Monoclinic Nb4SbAsBi2 from first principles

Nb4SbAsBi2 was modelled from Nb2AsP (Pc; itself made from NbP by substitution) by replacing 50% of the As by Sb in an ordered pattern, then replacing P by Bi.

We optimised the atoms and lattice with plane-wave PBEsol in VASP, keeping the symmetry. For comparison we relaxed it with the machine-learned potential PET-OMat-S.

Computing times, on virtual CPUs of a shared server
Method | k-points | One run
PBEsol (VASP) | 6×3×5 | 5.4 min on 12 CPUs
rSCAN (VASP) | 6×3×5 | 5.6 min on 12 CPUs
PET-OMat-S | n/a | under 1 s on 1 CPU
One run is the wall time to compute the 16-atom cell from scratch, at fixed geometry with those k-points, plus any analysis of its bands, orbitals and charges, which differs between methods.

Property | PBEsol | PET-OMat-S
Formation energy (eV/atom) | −0.078 | 0.022
Volume per atom (Å³) | 20.68 | 21.63
Bulk modulus (GPa) | n/a | 122

It has no band gap in PBEsol.

At 0 K, PET-OMat-S finds no imaginary vibration in a supercell of 64 atoms.

The crystal is monoclinic, Pc (No. 7), with a = 5.240 Å, b = 10.432 Å, c = 6.593 Å, β = 113.3°. Its sites are Bi 2a (0.083, 0.1921, 0.166), 2a (0.577, 0.0663, 0.663); Sb 2a (0.090, 0.6854, 0.162); As 2a (0.577, 0.4386, 0.158); Nb 2a (0.514, 0.3304, 0.498), 2a (0.985, 0.5562, 0.494), 2a (0.506, 0.2005, 0.012), 2a (0.999, 0.0644, 0.508).